Crystal record: MgSc2CAs (P4/mmm)

This crystal was built from MgSc2CSb (P4/mmm) by replacing Sb by As.

Method
The geometry is from r2SCAN (our DFT code, 500 eV cutoff) under symmetry constraints. Values from the hybrid HSE06 (our DFT code) follow a separate relaxation.

Computing times, on virtual CPUs of a shared AMD EPYC server
Method | k-points | One run
r2SCAN (our DFT code) | 8×8×9 | 31 s on 1 CPU
SCAN (GPAW) | 8×8×9 | not given
HSE06 (our DFT code) | 7×7×7 | 58 s on 2 CPUs
One run is the wall time to compute the 5-atom cell from scratch, at fixed geometry with those k-points, plus any analysis of its bands, orbitals and charges, which differs between methods.

A machine-learned potential finds that this structure, once disturbed, distorts and gains at least 29 meV per atom. The formation energy's elemental references include diamond-cubic C. The plasma energy is the unscreened one, from the bands' slopes on the Fermi surface, which was sampled on a fine grid of its own, and not on the k-mesh. It is not the plasmon's energy, which is shifted by transitions between bands. Among metals that have been measured, Drude fits to optical data mostly come within 10% of such values for simple and noble metals. They are up to about 40% lower for transition metals and their compounds, and lower still for strongly correlated ones. The mean over directions is a root mean square. The product ρλ of resistivity and mean free path follows from the Fermi surface alone, which was sampled on a fine grid of its own, and not on the k-mesh. It assumes one mean free path λ for all electrons, and gives neither ρ nor λ by itself. The smaller it is, the less resistivity a thin film's or wire's surfaces add. As a guide to real films it is rough: among metals that have been measured, fits to resistivity against thickness match it for some, and are larger for most, at times tenfold. The mean over directions is a harmonic one. HSE06 tends to make a metal's bands too wide and its moments too large, so a GGA is often nearer to measurement.

Structure
The crystal is tetragonal (P4/mmm). Its primitive cell in extended XYZ format, in Å:
5
Lattice="4.477 0 0 0 4.477 0 0 0 4.1988" pbc="T T T"
C 0 0 2.099
Mg 0 0 0
Sc 0 2.239 2.099
Sc 2.239 0 2.099
As 2.239 2.239 0

Stability
At 0 K, r2SCAN finds no imaginary vibration at the zone centre, though the machine-learned potential SevenNet-0 finds it unstable, with imaginary vibration at the zone centre (down to 99i cm⁻¹).

Properties
Method | Formation energy (eV/atom) | Volume per atom (Å³) | Drude plasma energy (mean over directions), in eV | Resistivity times mean free path, ρλ (mean over directions), in 10⁻¹⁶ Ω m²
r2SCAN | −0.794 | 16.83 | 3.53 | 19.1
HSE06 | −0.752 | 16.77 | n/a | n/a

It has no band gap in r2SCAN, and the states at the Fermi level are mainly Sc d. It has none in HSE06 either.